Relaxed structures: W2Mo

In W2Mo, every Mo atom was replaced by Ti, Nb or Ru. Each began in the structure of W2Mo, and the atoms and the lattice relaxed within its symmetry.

W2Ti (Cmmm), relaxed in r2SCAN:
{"group": "Cmmm", "cell": {"a": 4.475, "b": 13.473, "c": 3.153}, "sites": [["Ti", "4i", 0, 0.1688, 0], ["W", "2b", 0, 0.5, 0], ["W", "2d", 0, 0, 0.5], ["W", "4j", 0, 0.3362, 0.5]]}

W2Ti (Cmmm), relaxed in PBEsol:
{"group": "Cmmm", "cell": {"a": 4.453, "b": 13.373, "c": 3.131}, "sites": [["Ti", "4i", 0, 0.1682, 0], ["W", "2b", 0, 0.5, 0], ["W", "2d", 0, 0, 0.5], ["W", "4j", 0, 0.3352, 0.5]]}

W2Nb (Cmmm), relaxed in r2SCAN:
{"group": "Cmmm", "cell": {"a": 4.538, "b": 13.608, "c": 3.205}, "sites": [["Nb", "4i", 0, 0.166, 0], ["W", "2b", 0, 0.5, 0], ["W", "2d", 0, 0, 0.5], ["W", "4j", 0, 0.3359, 0.5]]}

W2Nb (Cmmm), relaxed in PBEsol:
{"group": "Cmmm", "cell": {"a": 4.511, "b": 13.53, "c": 3.186}, "sites": [["Nb", "4i", 0, 0.1661, 0], ["W", "2b", 0, 0.5, 0], ["W", "2d", 0, 0, 0.5], ["W", "4j", 0, 0.3355, 0.5]]}

W2Ru (Cmmm), unstable to distortion according to a learned potential, relaxed in r2SCAN:
{"group": "Cmmm", "cell": {"a": 4.411, "b": 13.506, "c": 3.074}, "sites": [["Ru", "4i", 0, 0.1793, 0], ["W", "2b", 0, 0.5, 0], ["W", "2d", 0, 0, 0.5], ["W", "4j", 0, 0.3426, 0.5]]}

W2Ru (Cmmm), unstable to distortion according to a learned potential, relaxed in PBEsol:
{"group": "Cmmm", "cell": {"a": 4.401, "b": 13.452, "c": 3.055}, "sites": [["Ru", "4i", 0, 0.1794, 0], ["W", "2b", 0, 0.5, 0], ["W", "2d", 0, 0, 0.5], ["W", "4j", 0, 0.3427, 0.5]]}

W2Nb (Cmmm), held on the lattice of W2Mo, relaxed in r2SCAN:
{"group": "Cmmm", "cell": {"a": 4.469, "b": 13.414, "c": 3.166}, "sites": [["Nb", "4i", 0, 0.1661, 0], ["W", "2b", 0, 0.5, 0], ["W", "2d", 0, 0, 0.5], ["W", "4j", 0, 0.3354, 0.5]]}

W2Nb (Cmmm), held on the lattice of W2Mo, relaxed in PBEsol:
{"group": "Cmmm", "cell": {"a": 4.446, "b": 13.347, "c": 3.147}, "sites": [["Nb", "4i", 0, 0.1661, 0], ["W", "2b", 0, 0.5, 0], ["W", "2d", 0, 0, 0.5], ["W", "4j", 0, 0.3351, 0.5]]}
